Relaxed structures: Ca3Au2Zn2Sb4

Biaxial strain was applied to Ca3Au2Zn2Sb4 in the (0001) plane. Positive strain is tensile. Indices refer to the conventional cell of the ordered crystal (P-3m1). The atoms and the rest of the lattice relaxed, so that the only stress is the imposed one.

Ca3Au2Zn2Sb4 (P-3m1), relaxed in PBEsol (GPAW):
{"group": "P-3m1", "cell": {"a": 4.563, "c": 15.162}, "sites": [["Au", "2d", "1/3", "2/3", 0.1524], ["Ca", "1a", 0, 0, 0], ["Ca", "2c", 0, 0, 0.2666], ["Sb", "2d", "1/3", "2/3", 0.3878], ["Sb", "2d", "1/3", "2/3", 0.8741], ["Zn", "2d", "1/3", "2/3", 0.5685]]}

Ca3Au2Zn2Sb4 (P-3m1), -2.4% biaxial strain in the (0001) plane, relaxed in r2SCAN (VASP):
{"group": "P-3m1", "cell": {"a": 4.478, "c": 15.876}, "sites": [["Au", "2d", "1/3", "2/3", 0.1506], ["Ca", "1a", 0, 0, 0], ["Ca", "2c", 0, 0, 0.2659], ["Sb", "2d", "1/3", "2/3", 0.388], ["Sb", "2d", "1/3", "2/3", 0.8745], ["Zn", "2d", "1/3", "2/3", 0.5636]]}

Ca3Au2Zn2Sb4 (P-3m1), -2.4% biaxial strain in the (0001) plane, relaxed in PBEsol (GPAW):
{"group": "P-3m1", "cell": {"a": 4.454, "c": 15.538}, "sites": [["Au", "2d", "1/3", "2/3", 0.1551], ["Ca", "1a", 0, 0, 0], ["Ca", "2c", 0, 0, 0.2662], ["Sb", "2d", "1/3", "2/3", 0.3871], ["Sb", "2d", "1/3", "2/3", 0.8764], ["Zn", "2d", "1/3", "2/3", 0.5648]]}

Ca3Au2Zn2Sb4 (P-3m1), -1.2% biaxial strain in the (0001) plane, relaxed in r2SCAN (VASP):
{"group": "P-3m1", "cell": {"a": 4.533, "c": 15.712}, "sites": [["Au", "2d", "1/3", "2/3", 0.1482], ["Ca", "1a", 0, 0, 0], ["Ca", "2c", 0, 0, 0.2661], ["Sb", "2d", "1/3", "2/3", 0.3881], ["Sb", "2d", "1/3", "2/3", 0.8732], ["Zn", "2d", "1/3", "2/3", 0.565]]}

Ca3Au2Zn2Sb4 (P-3m1), -1.2% biaxial strain in the (0001) plane, relaxed in PBEsol (GPAW):
{"group": "P-3m1", "cell": {"a": 4.509, "c": 15.346}, "sites": [["Au", "2d", "1/3", "2/3", 0.1531], ["Ca", "1a", 0, 0, 0], ["Ca", "2c", 0, 0, 0.2663], ["Sb", "2d", "1/3", "2/3", 0.3872], ["Sb", "2d", "1/3", "2/3", 0.8752], ["Zn", "2d", "1/3", "2/3", 0.5666]]}

Ca3Au2Zn2Sb4 (P-3m1), +1.2% biaxial strain in the (0001) plane, relaxed in r2SCAN (VASP):
{"group": "P-3m1", "cell": {"a": 4.643, "c": 15.439}, "sites": [["Au", "2d", "1/3", "2/3", 0.1444], ["Ca", "1a", 0, 0, 0], ["Ca", "2c", 0, 0, 0.2663], ["Sb", "2d", "1/3", "2/3", 0.3883], ["Sb", "2d", "1/3", "2/3", 0.8709], ["Zn", "2d", "1/3", "2/3", 0.5666]]}

Ca3Au2Zn2Sb4 (P-3m1), +1.2% biaxial strain in the (0001) plane, relaxed in PBEsol (GPAW):
{"group": "P-3m1", "cell": {"a": 4.618, "c": 14.972}, "sites": [["Au", "2d", "1/3", "2/3", 0.1526], ["Ca", "1a", 0, 0, 0], ["Ca", "2c", 0, 0, 0.2673], ["Sb", "2d", "1/3", "2/3", 0.3886], ["Sb", "2d", "1/3", "2/3", 0.8732], ["Zn", "2d", "1/3", "2/3", 0.5708]]}

Ca3Au2Zn2Sb4 (P-3m1), +2.4% biaxial strain in the (0001) plane, relaxed in r2SCAN (VASP):
{"group": "P-3m1", "cell": {"a": 4.698, "c": 15.272}, "sites": [["Au", "2d", "1/3", "2/3", 0.1436], ["Ca", "1a", 0, 0, 0], ["Ca", "2c", 0, 0, 0.2666], ["Sb", "2d", "1/3", "2/3", 0.3891], ["Sb", "2d", "1/3", "2/3", 0.8698], ["Zn", "2d", "1/3", "2/3", 0.5688]]}

Ca3Au2Zn2Sb4 (P-3m1), +2.4% biaxial strain in the (0001) plane, relaxed in PBEsol (GPAW):
{"group": "P-3m1", "cell": {"a": 4.673, "c": 14.794}, "sites": [["Au", "2d", "1/3", "2/3", 0.153], ["Ca", "1a", 0, 0, 0], ["Ca", "2c", 0, 0, 0.2679], ["Sb", "2d", "1/3", "2/3", 0.3892], ["Sb", "2d", "1/3", "2/3", 0.8725], ["Zn", "2d", "1/3", "2/3", 0.5731]]}

Ca3Au2Zn2Sb4 (P-3m1), +2.4% biaxial strain in the (0001) plane, other dimensions held, relaxed in r2SCAN (VASP):
{"group": "P-3m1", "cell": {"a": 4.698, "c": 15.569}, "sites": [["Au", "2d", "1/3", "2/3", 0.141], ["Ca", "1a", 0, 0, 0], ["Ca", "2c", 0, 0, 0.2664], ["Sb", "2d", "1/3", "2/3", 0.389], ["Sb", "2d", "1/3", "2/3", 0.869], ["Zn", "2d", "1/3", "2/3", 0.5662]]}

Ca3Au2Zn2Sb4 (P-3m1), +2.4% biaxial strain in the (0001) plane, other dimensions held, relaxed in PBEsol (GPAW):
{"group": "P-3m1", "cell": {"a": 4.673, "c": 15.162}, "sites": [["Au", "2d", "1/3", "2/3", 0.1512], ["Ca", "1a", 0, 0, 0], ["Ca", "2c", 0, 0, 0.2674], ["Sb", "2d", "1/3", "2/3", 0.3896], ["Sb", "2d", "1/3", "2/3", 0.8719], ["Zn", "2d", "1/3", "2/3", 0.5702]]}
